Computed properties of Sc6PAs5 (C2/m)

The starting structure is a calculated one from the Alexandria database (agm006126300).

How was it computed?
The geometry is from r2SCAN (VASP, 450 eV cutoff) under symmetry constraints. Values from PBEsol (VASP) and the machine-learned potential PET-MAD-S 1.6 follow a separate relaxation.

Computing times, on virtual CPUs of a shared Intel Xeon server
Method | k-points | One run
r2SCAN (VASP) | 6×6×5 | 3.3 min on 6 CPUs
PBEsol (VASP) | 6×6×5 | 2.4 min on 4 CPUs
HSE06 (VASP) | 6×6×6 | 1.7 h on 16 CPUs
PET-MAD-S 1.6 | n/a | under 1 s on 1 CPU
One run is the wall time to compute the 12-atom cell from scratch, at fixed geometry with those k-points, plus any analysis of its bands, orbitals and charges, which differs between methods. HSE06 (VASP) takes its exact exchange from every second k-point along each axis.

The formation energy's elemental references include orthorhombic P. The density of states is a broadened average over interpolated bands, and can be 20% or more from the value at the Fermi level itself.

Where are the atoms?
The crystal is monoclinic (C2/m). Its primitive cell in fractional coordinates:
a, b, c = 6.683, 6.683, 6.68 Å; α, β, γ = 99.6°, 99.6°, 120.01°
P 0.5 0.5 0.5
Sc 0.2542 0.2542 0.7479
Sc 0.7458 0.7458 0.2521
Sc 0.9109 0.5824 0.7472
Sc 0.0891 0.4176 0.2528
Sc 0.4176 0.0891 0.2528
Sc 0.5824 0.9109 0.7472
As 0 0 0
As 0.6679 0.3321 0
As 0.3321 0.6679 0
As 0.8335 0.1665 0.5
As 0.1665 0.8335 0.5

What is known of its stability?
At 0 K, PET-MAD-S 1.6 finds no imaginary vibration at the zone centre.

What does the calculation predict?
Property | Method and value
Formation energy (eV/atom) | r2SCAN gives −1.622, PBEsol gives −1.430, PET-MAD-S 1.6 gives −1.617
Volume per atom (Å³) | r2SCAN gives 20.30, PBEsol gives 19.56, PET-MAD-S 1.6 gives 20.32
Bulk modulus (GPa) | PET-MAD-S 1.6 gives 91
Density of states within 0.4 eV of E_F (states/eV per atom) | r2SCAN gives 0.12, PBEsol gives 0.15

It has no band gap in r2SCAN, and the states at the Fermi level are mainly Sc d and As p. It has none in HSE06 either. r2SCAN in the program GPAW has no result, as it didn't converge within the allowed steps.